Relaxed structures: IrRhAl2

In IrRhAl2, every Al atom was replaced by Cu, Ag or Pt. Each began in the structure of IrRhAl2, and the atoms and the lattice relaxed within its symmetry.

IrRhAl2 (P3m1), relaxed in PBEsol (our DFT code):
{"group": "P3m1", "cell": {"a": 2.807, "c": 8.397}, "sites": [["Al", "1a", 0, 0, 0.4854], ["Al", "1c", "2/3", "1/3", 0.7623], ["Ir", "1a", 0, 0, 0.9907], ["Rh", "1b", "1/3", "2/3", 0.2616]]}

IrRhAl2 (P3m1), relaxed in LDA (VASP):
{"group": "P3m1", "cell": {"a": 2.796, "c": 8.346}, "sites": [["Al", "1a", 0, 0, 0.4854], ["Al", "1c", "2/3", "1/3", 0.762], ["Ir", "1a", 0, 0, 0.9908], ["Rh", "1b", "1/3", "2/3", 0.2618]]}

IrRhAl2 (P3m1), relaxed in r2SCAN (our DFT code):
{"group": "P3m1", "cell": {"a": 2.815, "c": 8.412}, "sites": [["Al", "1a", 0, 0, 0.4856], ["Al", "1c", "2/3", "1/3", 0.7624], ["Ir", "1a", 0, 0, 0.9886], ["Rh", "1b", "1/3", "2/3", 0.2634]]}

IrRhCu2 (P3m1), relaxed in PBEsol (our DFT code):
{"group": "P3m1", "cell": {"a": 2.647, "c": 8.449}, "sites": [["Cu", "1a", 0, 0, 0.5069], ["Cu", "1c", "2/3", "1/3", 0.7421], ["Ir", "1a", 0, 0, 0.9964], ["Rh", "1b", "1/3", "2/3", 0.2547]]}

IrRhAg2 (P3m1), relaxed in PBEsol (our DFT code):
{"group": "P3m1", "cell": {"a": 2.746, "c": 9.249}, "sites": [["Ag", "1a", 0, 0, 0.4933], ["Ag", "1c", "2/3", "1/3", 0.7552], ["Ir", "1a", 0, 0, 0.013], ["Rh", "1b", "1/3", "2/3", 0.2384]]}

IrRhAg2 (P3m1), relaxed in LDA (VASP):
{"group": "P3m1", "cell": {"a": 2.727, "c": 9.165}, "sites": [["Ag", "1a", 0, 0, 0.4939], ["Ag", "1c", "2/3", "1/3", 0.7541], ["Ir", "1a", 0, 0, 0.0124], ["Rh", "1b", "1/3", "2/3", 0.2396]]}

IrRhAg2 (P3m1), relaxed in r2SCAN (our DFT code):
{"group": "P3m1", "cell": {"a": 2.763, "c": 9.352}, "sites": [["Ag", "1a", 0, 0, 0.4927], ["Ag", "1c", "2/3", "1/3", 0.7557], ["Ir", "1a", 0, 0, 0.0142], ["Rh", "1b", "1/3", "2/3", 0.2374]]}

IrRhPt2 (P3m1), relaxed in LDA (VASP):
{"group": "P3m1", "cell": {"a": 2.715, "c": 8.944}, "sites": [["Ir", "1a", 0, 0, 0.0075], ["Pt", "1a", 0, 0, 0.4938], ["Pt", "1c", "2/3", "1/3", 0.7555], ["Rh", "1b", "1/3", "2/3", 0.2432]]}

IrRhPt2 (P3m1), relaxed in r2SCAN (our DFT code):
{"group": "P3m1", "cell": {"a": 2.738, "c": 9.045}, "sites": [["Ir", "1a", 0, 0, 0.0076], ["Pt", "1a", 0, 0, 0.4939], ["Pt", "1c", "2/3", "1/3", 0.7566], ["Rh", "1b", "1/3", "2/3", 0.2418]]}

IrRhPt2 (P3m1), held on the lattice of IrRhAl2, relaxed in PBEsol (our DFT code):
{"group": "P3m1", "cell": {"a": 2.807, "c": 8.397}, "sites": [["Ir", "1a", 0, 0, 0.0061], ["Pt", "1a", 0, 0, 0.4948], ["Pt", "1c", "2/3", "1/3", 0.7534], ["Rh", "1b", "1/3", "2/3", 0.2457]]}

IrRhPt2 (P3m1), held on the lattice of IrRhAl2, relaxed in LDA (VASP):
{"group": "P3m1", "cell": {"a": 2.796, "c": 8.346}, "sites": [["Ir", "1a", 0, 0, 0.0064], ["Pt", "1a", 0, 0, 0.4945], ["Pt", "1c", "2/3", "1/3", 0.753], ["Rh", "1b", "1/3", "2/3", 0.2461]]}

IrRhPt2 (P3m1), held on the lattice of IrRhAl2, relaxed in r2SCAN (our DFT code):
{"group": "P3m1", "cell": {"a": 2.815, "c": 8.412}, "sites": [["Ir", "1a", 0, 0, 0.0064], ["Pt", "1a", 0, 0, 0.4946], ["Pt", "1c", "2/3", "1/3", 0.7537], ["Rh", "1b", "1/3", "2/3", 0.2452]]}
